Relaxed structures: GaAlN2

The outermost plane of Al on both faces of a (110) film of GaAlN2 was replaced by B, Y or In. The film has 20 atoms in its cell. They relaxed, at the in-plane lattice that an earlier step gave it.

A (110) film of GaAlN2, about 10 Å thick ({100} on the underlying cubic axes), relaxed in PBEsol (VASP):
20
Lattice="4.1452 0 0 0 4.1414 0 0 0 21.2795" pbc="T T F"
N 2.073 2.071 6.426
N 0 0 6.537
Ga 2.073 0 6.477
Al 0 2.071 6.606
Ga 2.073 2.071 8.548
Al 0 0 8.581
N 2.073 0 8.563
N 0 2.071 8.595
N 0 0 10.64
Ga 2.073 0 10.64
Al 0 2.071 10.64
N 2.073 2.071 10.64
Al 0 0 12.698
N 2.073 0 12.717
N 0 2.071 12.685
Ga 2.073 2.071 12.731
N 0 0 14.742
Al 0 2.071 14.673
Ga 2.073 0 14.802
N 2.073 2.071 14.853

A (110) film of GaAlN2, about 10 Å thick ({100} on the underlying cubic axes), with B for the outermost Al, relaxed in PBEsol (VASP):
20
Lattice="4.1452 0 0 0 4.1414 0 0 0 21.4341" pbc="T T F"
Ga 2.073 0 6.492
N 2.073 2.071 6.621
N 0 0 6.703
B 0 2.071 7.109
Al 0 0 8.641
N 0 2.071 8.609
Ga 2.073 2.071 8.609
N 2.073 0 8.693
N 0 0 10.717
Ga 2.073 0 10.717
Al 0 2.071 10.717
N 2.073 2.071 10.717
N 2.073 0 12.741
Al 0 0 12.793
N 0 2.071 12.825
Ga 2.073 2.071 12.825
B 0 2.071 14.325
N 0 0 14.731
N 2.073 2.071 14.813
Ga 2.073 0 14.942

A (110) film of GaAlN2, about 10 Å thick ({100} on the underlying cubic axes), with Y for the outermost Al, relaxed in PBEsol (VASP):
20
Lattice="4.1452 0 0 0 4.1414 0 0 0 21.4341" pbc="T T F"
N 2.073 2.071 5.551
Y 0 2.071 6.069
Ga 2.073 0 6.393
N 0 0 6.721
Al 0 0 8.628
N 2.073 0 8.579
N 0 2.071 8.7
Ga 2.073 2.071 8.668
N 0 0 10.717
Ga 2.073 0 10.717
Al 0 2.071 10.717
N 2.073 2.071 10.717
N 0 2.071 12.734
Al 0 0 12.806
Ga 2.073 2.071 12.766
N 2.073 0 12.855
N 0 0 14.714
Ga 2.073 0 15.041
Y 0 2.071 15.365
N 2.073 2.071 15.883

A (110) film of GaAlN2, about 10 Å thick ({100} on the underlying cubic axes), with In for the outermost Al, relaxed in PBEsol (VASP):
20
Lattice="4.1452 0 0 0 4.1414 0 0 0 21.4341" pbc="T T F"
In 0 2.071 6.043
N 2.073 2.071 6.173
N 0 0 6.593
Ga 2.073 0 6.595
Al 0 0 8.631
N 2.073 0 8.597
Ga 2.073 2.071 8.636
N 0 2.071 8.71
N 0 0 10.717
Ga 2.073 0 10.717
Al 0 2.071 10.717
N 2.073 2.071 10.717
N 0 2.071 12.724
Al 0 0 12.803
N 2.073 0 12.837
Ga 2.073 2.071 12.799
N 0 0 14.841
Ga 2.073 0 14.839
N 2.073 2.071 15.261
In 0 2.071 15.391
